Relaxed structures: TaP

Films of TaP with (110) faces were cut to different thicknesses. Each has the bulk's composition, and bare surfaces. The in-plane lattice was held at the bulk's, and all atoms relaxed.

The (110) surface of TaP (I41md), 4.7 Å film, relaxed in r2SCAN (VASP):
8
Lattice="4.6994 0 0 -2.3497 5.7076 0 0 0 16.5391" pbc="T T F"
P 0.136 4.779 6.347
Ta -2.237 5.605 6.982
P 3.368 1.93 7.276
Ta 1.084 2.922 7.774
Ta 2.259 0.069 8.765
P 2.193 4.784 9.263
Ta -1.063 2.752 9.557
P 1.31 1.926 10.192

The (110) surface of TaP (I41md), 4.7 Å film, relaxed in PBE (VASP):
8
Lattice="4.7184 0 0 -2.3592 5.7101 0 0 0 16.5391" pbc="T T F"
P 0.136 4.795 6.34
Ta -2.231 5.607 6.987
P 3.374 1.922 7.256
Ta 1.081 2.919 7.757
Ta 2.26 0.064 8.783
P 2.194 4.777 9.284
Ta -1.052 2.752 9.552
P 1.315 1.94 10.199

The (110) surface of TaP (I41md), 5.9 Å film, relaxed in r2SCAN (VASP):
10
Lattice="4.6994 0 0 -2.3497 5.7076 0 0 0 17.7188" pbc="T T F"
P 0.093 4.722 6.402
Ta -2.279 5.684 6.693
P 3.468 1.938 7.504
Ta 1.126 2.88 7.841
Ta 2.35 0.023 8.859
P 2.35 4.767 8.859
Ta -1.126 2.88 9.877
P 1.232 1.938 10.215
Ta 2.279 5.684 11.026
P -0.093 4.722 11.317

The (110) surface of TaP (I41md), 5.9 Å film, relaxed in PBE (VASP):
10
Lattice="4.7184 0 0 -2.3592 5.7101 0 0 0 17.7188" pbc="T T F"
P 0.094 4.727 6.396
Ta -2.273 5.695 6.683
P 3.477 1.941 7.488
Ta 1.122 2.869 7.839
Ta 2.359 0.022 8.859
P 2.359 4.768 8.859
Ta -1.122 2.869 9.88
P 1.242 1.941 10.231
Ta 2.273 5.695 11.036
P -0.094 4.727 11.323

The (110) surface of TaP (I41md), 7.1 Å film, relaxed in r2SCAN (VASP):
12
Lattice="4.6994 0 0 -2.3497 5.7076 0 0 0 18.8986" pbc="T T F"
P 0.104 4.785 6.369
Ta -2.254 5.651 6.762
P 3.469 1.952 7.501
Ta 1.114 2.891 7.735
P 2.287 4.729 8.931
Ta -0.022 5.701 8.862
P 1.112 1.875 9.968
Ta 3.503 2.847 10.036
Ta 4.639 0.037 11.163
P -0.055 4.806 11.397
Ta 1.271 2.797 12.137
P 3.629 1.931 12.53

The (110) surface of TaP (I41md), 7.1 Å film, relaxed in PBE (VASP):
12
Lattice="4.7184 0 0 -2.3592 5.7101 0 0 0 18.8986" pbc="T T F"
P 0.109 4.799 6.355
Ta -2.247 5.663 6.751
P 3.478 1.951 7.493
Ta 1.112 2.88 7.722
P 2.293 4.727 8.93
Ta -0.026 5.7 8.861
P 1.113 1.872 9.968
Ta 3.513 2.845 10.037
Ta 4.65 0.025 11.176
P -0.061 4.806 11.406
Ta 1.292 2.808 12.147
P 3.648 1.944 12.544

The (110) surface of TaP (I41md), 8.3 Å film, relaxed in r2SCAN (VASP):
14
Lattice="4.6994 0 0 -2.3497 5.7076 0 0 0 20.0783" pbc="T T F"
P 0.119 4.742 6.379
Ta -2.246 5.668 6.763
P 3.504 1.974 7.538
Ta 1.15 2.892 7.773
Ta 2.355 0.025 8.804
P 2.323 4.746 8.94
P 1.175 1.874 10.039
Ta 3.525 2.802 10.039
P 0.026 4.746 11.138
Ta -0.005 0.025 11.275
Ta 1.199 2.892 12.306
P 3.545 1.974 12.54
Ta -0.104 5.668 13.315
P 2.23 4.742 13.699

The (110) surface of TaP (I41md), 8.3 Å film, relaxed in PBE (VASP):
14
Lattice="4.7184 0 0 -2.3592 5.7101 0 0 0 20.0783" pbc="T T F"
P 0.12 4.75 6.365
Ta -2.242 5.676 6.748
P 3.518 1.978 7.521
Ta 1.154 2.884 7.76
Ta 2.363 0.022 8.796
P 2.334 4.747 8.938
P 1.18 1.872 10.039
Ta 3.539 2.802 10.039
P 0.025 4.747 11.14
Ta -0.004 0.022 11.282
Ta 1.206 2.884 12.318
P 3.559 1.978 12.557
Ta -0.117 5.676 13.331
P 2.239 4.75 13.713
